Computed properties of VMoAs2 (P3m1)

VMoAs2 was built from NbMoN2 (P3m1; itself made from MoN by substitution) by replacing Nb by V, then replacing N by As.

How was it computed?
VASP relaxed the cell in r2SCAN, with PBE PAW potentials (V_sv, As, Mo_sv), a 520 eV cutoff, Gaussian smearing of 0.1 eV. A copy was also relaxed with PBE (Quantum ESPRESSO) and the machine-learned potential PET-OMat-S.

Computing times, on virtual CPUs of a shared server
Method | k-points | One run
r2SCAN (VASP) | 14×14×3 | not given
r2SCAN (GPAW) | 14×14×3 | 5 min on 8 CPUs
PBE (Quantum ESPRESSO) | 14×14×3 | not given
LAK (VASP) | 14×14×3 | not given
PET-OMat-S | n/a | under 1 s on 1 CPU
One run is the wall time to compute the 8-atom cell from scratch, at fixed geometry with those k-points, plus any analysis of its bands, orbitals and charges, which differs between methods.

The density of states is a broadened average over interpolated bands, and can be 20% or more from the value at the Fermi level itself.

Where are the atoms?
data_VMoAs2
_symmetry_space_group_name_H-M 'P3m1'
_symmetry_Int_Tables_number 156
_cell_length_a 3.309
_cell_length_b 3.309
_cell_length_c 13.191
_cell_angle_alpha 90
_cell_angle_beta 90
_cell_angle_gamma 120
loop_
_atom_site_label
_atom_site_fract_x
_atom_site_fract_y
_atom_site_fract_z
As1 0.3333 0.6667 0.626
As2 0.6667 0.3333 0.3676
As3 0.6667 0.3333 0.1243
As4 0.3333 0.6667 0.8811
V1 0 0 0.2478
V2 0 0 0.0023
Mo1 0 0 0.7528
Mo2 0 0 0.498

What is known of its stability?
At 0 K, PET-OMat-S finds no imaginary vibration in a supercell of 32 atoms.

What does the calculation predict?
Formation energy (eV/atom): r2SCAN gives −0.394, PBE gives −0.336, PET-OMat-S gives −0.323
Volume per atom (Å³): r2SCAN gives 15.63, PBE gives 15.80, PET-OMat-S gives 15.82
Bulk modulus (GPa): PET-OMat-S gives 154
Density of states at E_F (states/eV per atom): r2SCAN gives 0.62, PBE gives 0.66

It has no band gap in r2SCAN, and the states at the Fermi level are mainly V d and Mo d.